Orthorhombic GeSc2Se2Te2 from first principles

GeSc2Se2Te2 was modelled from GeSb2Se2Te2 (Imm2; itself made from GeSb2Te4 by substitution) by replacing Sb by Sc.

How was it computed?
The geometry is from PBEsol (420 eV cutoff) under symmetry constraints. Single-point runs followed with the hybrid PBEsol0. Values from the machine-learned potential PET-MAD-S 1.6 follow a separate relaxation.

Computing times, on virtual CPUs of a shared Intel Xeon (Granite Rapids) server
Method | k-points | One run
PBEsol | 5×5×5 | 1.8 min on 1 CPU
r2SCAN | 5×5×5 | 53 s on 1 CPU
PBEsol0 | 3×3×3 | 2.9 min on 1 CPU
PET-MAD-S 1.6 | n/a | under 1 s on 1 CPU
One run is the wall time to compute the 7-atom cell from scratch, at fixed geometry with those k-points, plus any analysis of its bands, orbitals and charges, which differs between methods.

A machine-learned potential finds that this structure, once disturbed, distorts and gains at least 6 meV per atom. The PBEsol0 k-mesh misses a band edge, which was reached by a step of 0.46 eV along the PBEsol bands. Spin-orbit coupling is left out of the properties listed below, though the crystal holds Te.

Where are the atoms?
Orthorhombic, Imm2 (No. 44), with a = 5.561 Å, b = 5.715 Å, c = 11.166 Å
Ge 2a (0, 0, 0.0197)
Se 2b (1/2, 0, 0.4928), 2a (0, 0, 0.2546)
Sc 2a (0, 0, 0.4919), 2b (1/2, 0, 0.2543)
Te 2b (0, 1/2, 0.4919), 2a (0, 0, 0.7448)

Sc has 3 Se at 2.65 to 2.78 and 3 Te at 2.82 to 2.93 Å; Ge has 3 Se at 2.62 to 2.87 and 3 Te at 2.80 to 3.07 Å.

What is known of its stability?
At 0 K, PET-MAD-S 1.6 finds it unstable, with imaginary vibration at the zone centre (down to 89i cm⁻¹).

What does the calculation predict?
Band gap (eV): PBEsol gives 0.00, PBEsol0 gives 1.28
Formation energy (eV/atom): PBEsol gives −0.994, PET-MAD-S 1.6 gives −1.128
Volume per atom (Å³): PBEsol gives 25.35, PET-MAD-S 1.6 gives 26.65

It has no band gap in PBEsol.